Computed properties of B6P5N (P-62m)

B6P5N was derived from BN (P63/mmc) by replacing 83.3% of the N by P in an ordered pattern.

r2SCAN+rVV10: meta-GGA DFT (our DFT code), gave the structure
HSE06: hybrid DFT (VASP), at the r2SCAN+rVV10 geometry
rVV10: plane-wave DFT (our DFT code), relaxed for itself

Computing times, on virtual CPUs of a shared AMD EPYC server
Method | k-points | One run
r2SCAN+rVV10 (our DFT code) | 7×7×4 | 34 s on 1 CPU
r2SCAN+rVV10 (VASP) | 7×7×4 | not given
rVV10 (our DFT code) | 7×7×4 | 26 s on 1 CPU
r2SCAN (our DFT code) | 7×7×4 | 22 s on 1 CPU
r2SCAN50 (VASP) | 4×4×2 | not given
HSE06 (VASP) | 4×4×2 | not given
RPA@r2SCAN (VASP) | n/a | not given
One run is the wall time to compute the 12-atom cell from scratch, at fixed geometry with those k-points, plus any analysis of its bands, orbitals and charges, which differs between methods. The RPA's time for a cell covers about twenty starts of its program, on the primitive cell and several k-meshes, which count as one run.

A machine-learned potential finds that this structure, once disturbed, distorts and gains at least 9 meV per atom. The formation energy's elemental references include orthorhombic P.

The crystal is hexagonal, P-62m (No. 189), with a = 5.361 Å, c = 7.739 Å. Its sites are B 3f (0, 0.7197, 0), 2d (1/3, 2/3, 1/2), 1b (0, 0, 1/2); P 3g (0, 0.6665, 1/2), 2c (1/3, 2/3, 0); N 1a (0, 0, 0).

At 0 K, r2SCAN+rVV10 finds it unstable, with imaginary vibration at the zone centre (down to 38i cm⁻¹). The RPA's numerical error is about 5 meV per atom in a crystal with a clear gap and 15 in one without, or at times three times that, so it doesn't resolve smaller differences. In RPA@r2SCAN (VASP), at the r2SCAN+rVV10 geometry, this crystal's formation energy from the elements is −0.092 eV/atom.

Property | r2SCAN+rVV10 | HSE06 | rVV10
Band gap (eV) | 0.55 | 0.86 | 0.44
Formation energy (eV/atom) | −0.119 | n/a | −0.117
Volume per atom (Å³) | 16.05 | n/a | 16.19
Harmonic-mean electron mass (m_e) | 0.210 | n/a | 0.206
Harmonic-mean hole mass (m_e) | 0.24 | n/a | 0.22

In r2SCAN+rVV10 the gap is direct in this ordered cell; the valence edge is mainly P p; the conduction edge is mainly B p. r2SCAN50 typically makes a semiconductor's gap 2.2 eV too wide. The hybrid r2SCAN50 in the program VASP disagrees on the band gap, giving 2.61 eV.